Relaxed structures: Fe5Co3

In Fe5Co3, one Co atom in 12 (site 1 of 2) was replaced by Ga or Ru. All runs used one cell of 32 atoms, in which the atoms and the lattice relaxed.

Fe5Co3 (P4/mmm), spin-polarized, relaxed in PBEsol:
{"group": "P4/mmm", "cell": {"a": 5.611, "c": 2.8}, "sites": [["Co", "1c", 0.5, 0.5, 0], ["Co", "2f", 0, 0.5, 0], ["Fe", "1a", 0, 0, 0], ["Fe", "4k", 0.2502, 0.2502, 0.5]]}

Ga substituting for Co (site 1 of 2) in Fe5Co3 (P4/mmm), 1 in 12, spin-polarized, relaxed in PBEsol:
{"group": "I4/mmm", "cell": {"a": 7.951, "c": 11.216}, "sites": [["Co", "2b", 0, 0, 0.5], ["Co", "4e", 0, 0, 0.25], ["Co", "8f", 0.25, 0.25, 0.25], ["Co", "8h", 0.25, 0.25, 0], ["Fe", "4c", 0, 0.5, 0], ["Fe", "4d", 0, 0.5, 0.25], ["Fe", "16n", 0, 0.2491, 0.3754], ["Fe", "16n", 0, 0.2543, 0.1271], ["Ga", "2a", 0, 0, 0]]}

Ga substituting for Co (site 1 of 2) in Fe5Co3 (P4/mmm), 1 in 12, spin-polarized, relaxed in r2SCAN:
{"group": "I4/mmm", "cell": {"a": 8.054, "c": 11.378}, "sites": [["Co", "2b", 0, 0, 0.5], ["Co", "4e", 0, 0, 0.2494], ["Co", "8f", 0.25, 0.25, 0.25], ["Co", "8h", 0.2491, 0.2491, 0], ["Fe", "4c", 0, 0.5, 0], ["Fe", "4d", 0, 0.5, 0.25], ["Fe", "16n", 0, 0.2482, 0.3753], ["Fe", "16n", 0, 0.2536, 0.1272], ["Ga", "2a", 0, 0, 0]]}

Ru substituting for Co (site 1 of 2) in Fe5Co3 (P4/mmm), 1 in 12, spin-polarized, relaxed in PBEsol:
{"group": "I4/mmm", "cell": {"a": 7.968, "c": 11.239}, "sites": [["Co", "2b", 0, 0, 0.5], ["Co", "4e", 0, 0, 0.2505], ["Co", "8f", 0.25, 0.25, 0.25], ["Co", "8h", 0.2494, 0.2494, 0.5], ["Fe", "4c", 0, 0.5, 0], ["Fe", "4d", 0, 0.5, 0.25], ["Fe", "16n", 0, 0.2492, 0.3753], ["Fe", "16n", 0, 0.2538, 0.127], ["Ru", "2a", 0, 0, 0]]}

Ru substituting for Co (site 1 of 2) in Fe5Co3 (P4/mmm), 1 in 12, spin-polarized, relaxed in r2SCAN:
{"group": "I4/mmm", "cell": {"a": 8.07, "c": 11.347}, "sites": [["Co", "2b", 0, 0, 0.5], ["Co", "4e", 0, 0, 0.2506], ["Co", "8f", 0.25, 0.25, 0.25], ["Co", "8h", 0.2493, 0.2493, 0.5], ["Fe", "4c", 0, 0.5, 0], ["Fe", "4d", 0, 0.5, 0.25], ["Fe", "16n", 0, 0.2479, 0.3753], ["Fe", "16n", 0, 0.2527, 0.127], ["Ru", "2a", 0, 0, 0]]}
